Relaxed structures: Ta2Si

In strained Ta2Si, one Si atom in 8 was replaced by Ga, Ge or As. All runs used one cell of 24 atoms, in which the atoms and the lattice normal to the strained plane relaxed.

Ta2Si (Ibam), under -1% of biaxial strain in the (100) plane, relaxed in LDA:
{"group": "Ibam", "cell": {"a": 6.032, "b": 6.152, "c": 4.959}, "sites": [["Si", "4a", 0, 0, 0.25], ["Ta", "8j", 0.1611, 0.3358, 0.5]]}

Ga substituting for Si in Ta2Si (Ibam), under -1% of biaxial strain in the (100) plane, 1 in 8, relaxed in LDA:
{"group": "F222", "cell": {"a": 9.917, "b": 12.063, "c": 12.344}, "sites": [["Ga", "4b", 0, 0, 0.5], ["Si", "4a", 0, 0, 0], ["Si", "4c", 0.25, 0.25, 0.25], ["Si", "4d", 0.25, 0.25, 0.75], ["Si", "8e", 0.2496, 0, 0], ["Si", "8j", 0.0001, 0.25, 0.25], ["Ta", "16k", 0.125, 0.1699, 0.0825], ["Ta", "16k", 0.125, 0.0807, 0.8319], ["Ta", "16k", 0.1261, 0.081, 0.3306], ["Ta", "16k", 0.1262, 0.1712, 0.5831]]}

Ge substituting for Si in Ta2Si (Ibam), under -1% of biaxial strain in the (100) plane, 1 in 8, relaxed in LDA:
{"group": "F222", "cell": {"a": 9.917, "b": 12.063, "c": 12.342}, "sites": [["Ge", "4b", 0, 0, 0.5], ["Si", "4a", 0, 0, 0], ["Si", "4c", 0.25, 0.25, 0.25], ["Si", "4d", 0.25, 0.25, 0.75], ["Si", "8e", 0.247, 0, 0], ["Si", "8j", 0, 0.25, 0.25], ["Ta", "16k", 0.1247, 0.0806, 0.8318], ["Ta", "16k", 0.1247, 0.1701, 0.0824], ["Ta", "16k", 0.1266, 0.1706, 0.5832], ["Ta", "16k", 0.1266, 0.0813, 0.3311]]}

As substituting for Si in Ta2Si (Ibam), under -1% of biaxial strain in the (100) plane, 1 in 8, relaxed in LDA:
{"group": "F222", "cell": {"a": 9.917, "b": 12.063, "c": 12.328}, "sites": [["As", "4b", 0, 0, 0.5], ["Si", "4a", 0, 0, 0], ["Si", "4c", 0.25, 0.25, 0.25], ["Si", "4d", 0.25, 0.25, 0.75], ["Si", "8e", 0.2442, 0, 0], ["Si", "8j", 0.0001, 0.25, 0.75], ["Ta", "16k", 0.1243, 0.0804, 0.8314], ["Ta", "16k", 0.1243, 0.1703, 0.082], ["Ta", "16k", 0.1272, 0.1698, 0.5832], ["Ta", "16k", 0.1272, 0.0817, 0.3316]]}
